Relaxed structures: F

Hydrostatic pressure was applied to F. The atoms and the lattice relaxed at each pressure.

F (I4/m), relaxed in r2SCAN+D3(BJ) (our DFT code) (doubtful):
{"group": "I4/m", "cell": {"a": 9.087, "c": 3.062}, "sites": [["F", "8h", 0.0092, 0.6887, 0], ["F", "8h", 0.1079, 0.2112, 0]]}

F (I4/m), relaxed in rVV10 (our DFT code):
{"group": "I4/m", "cell": {"a": 9.003, "c": 3.04}, "sites": [["F", "8h", 0.0005, 0.6905, 0], ["F", "8h", 0.1172, 0.2015, 0]]}

F (I4/m), relaxed in HSE06+D3(BJ) (our DFT code):
{"group": "I4/m", "cell": {"a": 9.85, "c": 3.339}, "sites": [["F", "8h", 0.0093, 0.308, 0], ["F", "8h", 0.1096, 0.2106, 0]]}

F (I4/m), relaxed in PBEsol+D3(BJ) (SIESTA):
{"group": "I4/m", "cell": {"a": 8.755, "c": 2.974}, "sites": [["F", "8h", 0.011, 0.6927, 0], ["F", "8h", 0.1144, 0.2037, 0]]}

F (I4/m), at 0.5 GPa, relaxed in r2SCAN+D3(BJ) (our DFT code) (doubtful):
{"group": "I4/m", "cell": {"a": 8.904, "c": 2.967}, "sites": [["F", "8h", 0.0098, 0.688, 0], ["F", "8h", 0.1083, 0.2083, 0]]}

F (I4/m), at 0.5 GPa, relaxed in rVV10 (our DFT code):
{"group": "I4/m", "cell": {"a": 8.855, "c": 2.957}, "sites": [["F", "8h", 0.0012, 0.6896, 0], ["F", "8h", 0.1176, 0.1996, 0]]}

F (I4/m), at 0.5 GPa, relaxed in HSE06+D3(BJ) (our DFT code):
{"group": "I4/m", "cell": {"a": 9.406, "c": 3.123}, "sites": [["F", "8h", 0.0065, 0.3098, 0], ["F", "8h", 0.1096, 0.2059, 0]]}

F (I4/m), at 0.5 GPa, relaxed in PBEsol+D3(BJ) (SIESTA):
{"group": "I4/m", "cell": {"a": 8.661, "c": 2.911}, "sites": [["F", "8h", 0.0102, 0.692, 0], ["F", "8h", 0.115, 0.2012, 0]]}

F (I4/m), at 1 GPa, relaxed in r2SCAN+D3(BJ) (our DFT code) (doubtful):
{"group": "I4/m", "cell": {"a": 8.783, "c": 2.908}, "sites": [["F", "8h", 0.0105, 0.6874, 0], ["F", "8h", 0.1085, 0.2065, 0]]}

F (I4/m), at 1 GPa, relaxed in rVV10 (our DFT code):
{"group": "I4/m", "cell": {"a": 8.752, "c": 2.903}, "sites": [["F", "8h", 0.0018, 0.6889, 0], ["F", "8h", 0.1179, 0.1983, 0]]}

F (I4/m), at 1 GPa, relaxed in HSE06+D3(BJ) (our DFT code):
{"group": "I4/m", "cell": {"a": 9.177, "c": 3.026}, "sites": [["F", "8h", 0.0054, 0.311, 0], ["F", "8h", 0.1096, 0.2031, 0]]}

F (I4/m), at 1 GPa, relaxed in PBEsol+D3(BJ) (SIESTA):
{"group": "I4/m", "cell": {"a": 8.566, "c": 2.853}, "sites": [["F", "8h", 0.008, 0.6915, 0], ["F", "8h", 0.1167, 0.1982, 0]]}

F (I4/m), at 2 GPa, relaxed in r2SCAN+D3(BJ) (our DFT code) (doubtful):
{"group": "I4/m", "cell": {"a": 8.614, "c": 2.829}, "sites": [["F", "8h", 0.0112, 0.6865, 0], ["F", "8h", 0.1091, 0.2043, 0]]}

F (I4/m), at 2 GPa, relaxed in rVV10 (our DFT code):
{"group": "I4/m", "cell": {"a": 8.599, "c": 2.832}, "sites": [["F", "8h", 0.0025, 0.6877, 0], ["F", "8h", 0.1185, 0.1964, 0]]}

F (I4/m), at 2 GPa, relaxed in HSE06+D3(BJ) (our DFT code):
{"group": "I4/m", "cell": {"a": 8.923, "c": 2.913}, "sites": [["F", "8h", 0.0014, 0.312, 0], ["F", "8h", 0.1096, 0.2021, 0]]}

F (I4/m), at 2 GPa, relaxed in PBEsol+D3(BJ) (SIESTA):
{"group": "I4/m", "cell": {"a": 8.444, "c": 2.791}, "sites": [["F", "8h", 0.0138, 0.6911, 0], ["F", "8h", 0.1148, 0.1992, 0]]}
